Relaxed structures: LiCa2NTe

In LiCa2NTe, one Li atom in 6 was replaced by Co, Zn or Pb. All runs used one cell of 30 atoms, in which the atoms and the lattice relaxed.

Co substituting for Li in LiCa2NTe (P4/mmm), 1 in 6, spin-polarized, relaxed in r2SCAN (VASP):
{"group": "I4/mmm", "cell": {"a": 6.983, "c": 24.983}, "sites": [["Ca", "8f", 0.25, 0.25, 0.25], ["Ca", "16m", 0.2486, 0.2486, 0.4209], ["Co", "2a", 0, 0, 0], ["Li", "2b", 0, 0, 0.5], ["Li", "4e", 0, 0, 0.1652], ["Li", "4e", 0, 0, 0.3349], ["N", "4e", 0, 0, 0.0761], ["N", "4e", 0, 0, 0.2491], ["N", "4e", 0, 0, 0.4188], ["Te", "4c", 0, 0.5, 0], ["Te", "8g", 0, 0.5, 0.1652]]}

Co substituting for Li in LiCa2NTe (P4/mmm), 1 in 6, spin-polarized, relaxed in PBEsol (VASP):
{"group": "I4/mmm", "cell": {"a": 6.911, "c": 24.737}, "sites": [["Ca", "8f", 0.25, 0.25, 0.25], ["Ca", "16m", 0.2485, 0.2485, 0.4213], ["Co", "2a", 0, 0, 0], ["Li", "2b", 0, 0, 0.5], ["Li", "4e", 0, 0, 0.1649], ["Li", "4e", 0, 0, 0.3347], ["N", "4e", 0, 0, 0.0752], ["N", "4e", 0, 0, 0.2491], ["N", "4e", 0, 0, 0.419], ["Te", "4c", 0, 0.5, 0], ["Te", "8g", 0, 0.5, 0.165]]}

Zn substituting for Li in LiCa2NTe (P4/mmm), 1 in 6, relaxed in r2SCAN (VASP):
{"group": "I4/mmm", "cell": {"a": 6.945, "c": 25.32}, "sites": [["Ca", "8f", 0.25, 0.25, 0.25], ["Ca", "16m", 0.246, 0.246, 0.418], ["Li", "2b", 0, 0, 0.5], ["Li", "4e", 0, 0, 0.1677], ["Li", "4e", 0, 0, 0.3329], ["N", "4e", 0, 0, 0.0767], ["N", "4e", 0, 0, 0.2494], ["N", "4e", 0, 0, 0.4177], ["Te", "4c", 0, 0.5, 0], ["Te", "8g", 0, 0.5, 0.1655], ["Zn", "2a", 0, 0, 0]]}

Zn substituting for Li in LiCa2NTe (P4/mmm), 1 in 6, relaxed in PBEsol (VASP):
{"group": "I4/mmm", "cell": {"a": 6.875, "c": 25.075}, "sites": [["Ca", "8f", 0.25, 0.25, 0.25], ["Ca", "16m", 0.246, 0.246, 0.4179], ["Li", "2b", 0, 0, 0.5], ["Li", "4e", 0, 0, 0.1668], ["Li", "4e", 0, 0, 0.3328], ["N", "4e", 0, 0, 0.0771], ["N", "4e", 0, 0, 0.2494], ["N", "4e", 0, 0, 0.4175], ["Te", "4c", 0, 0.5, 0], ["Te", "8g", 0, 0.5, 0.1654], ["Zn", "2a", 0, 0, 0]]}

Pb substituting for Li in LiCa2NTe (P4/mmm), 1 in 6, relaxed in r2SCAN (VASP):
{"group": "I4/mmm", "cell": {"a": 6.945, "c": 26.109}, "sites": [["Ca", "8f", 0.25, 0.25, 0.25], ["Ca", "16m", 0.2482, 0.2482, 0.4138], ["Li", "2b", 0, 0, 0.5], ["Li", "4e", 0, 0, 0.1721], ["Li", "4e", 0, 0, 0.3315], ["N", "4e", 0, 0, 0.0957], ["N", "4e", 0, 0, 0.2513], ["N", "4e", 0, 0, 0.4145], ["Pb", "2a", 0, 0, 0], ["Te", "4c", 0, 0.5, 0], ["Te", "8g", 0, 0.5, 0.1679]]}

Pb substituting for Li in LiCa2NTe (P4/mmm), 1 in 6, relaxed in PBEsol (VASP):
{"group": "I4/mmm", "cell": {"a": 6.865, "c": 25.915}, "sites": [["Ca", "8f", 0.25, 0.25, 0.25], ["Ca", "16m", 0.2479, 0.2479, 0.4139], ["Li", "2b", 0, 0, 0.5], ["Li", "4e", 0, 0, 0.1722], ["Li", "4e", 0, 0, 0.3318], ["N", "4e", 0, 0, 0.095], ["N", "4e", 0, 0, 0.2513], ["N", "4e", 0, 0, 0.4148], ["Pb", "2a", 0, 0, 0], ["Te", "4c", 0, 0.5, 0], ["Te", "8g", 0, 0.5, 0.1678]]}
